Orthorhombic YGaAl2N4 from first principles

YGaAl2N4 was modelled from YScAl2N4 (Pmmm; itself made from ScN by substitution) by replacing Sc by Ga.

How was it computed?
PBEsol: plane-wave DFT (Quantum ESPRESSO), gave the structure
HSE03: hybrid DFT (VASP), at the PBEsol geometry
MACE-MPA-0: machine-learned potential, relaxed for itself
r2SCAN: meta-GGA DFT (VASP), at the PBEsol geometry

Computing times, on virtual CPUs of a shared server
Method | k-points | One run
PBEsol (Quantum ESPRESSO) | 8×6×4 | 2.2 min on 2 CPUs
r2SCAN (VASP) | 8×6×4 | not given
HSE03 (VASP) | 5×3×2 | not given
MACE-MPA-0 | n/a | under 1 s on 1 CPU
One run is the wall time to compute the 8-atom cell from scratch, at fixed geometry with those k-points, plus any analysis of its bands, orbitals and charges, which differs between methods.

A machine-learned potential finds that this structure, once disturbed, distorts and gains at least 112 meV per atom. The HSE03 k-mesh misses a band edge, which was reached by a step of 0.47 eV along the PBEsol bands.

Where are the atoms?
data_YGaAl2N4
_symmetry_space_group_name_H-M 'Pmmm'
_symmetry_Int_Tables_number 47
_cell_length_a 3.045
_cell_length_b 4.484
_cell_length_c 6.059
_cell_angle_alpha 90
_cell_angle_beta 90
_cell_angle_gamma 90
loop_
_atom_site_label
_atom_site_fract_x
_atom_site_fract_y
_atom_site_fract_z
N1 0 0.5 0.5
N2 0.5 0 0.2754
N3 0 0.5 0
Al1 0.5 0.5 0.2626
Ga1 0 0 0.5
Y1 0 0 0

Y has 6 N at 2.24 to 2.26 Å; Al has 6 N at 2.09 to 2.24 Å; Ga has 6 N at 2.04 to 2.24 Å.

What does the calculation predict?
Property | Method and value
Band gap (eV) | PBEsol gives 1.66, HSE03 gives 2.72, r2SCAN gives 2.41
Formation energy (eV/atom) | PBEsol gives −0.948, MACE-MPA-0 gives −0.841
Volume per atom (Å³) | PBEsol gives 10.34, MACE-MPA-0 gives 10.60

In PBEsol the gap is indirect; the valence edge is mainly N p; the conduction edge is mainly Al s.

What is known of its stability?
At 0 K, MACE-MPA-0 finds it unstable, with imaginary vibration at the zone centre (down to 255i cm⁻¹).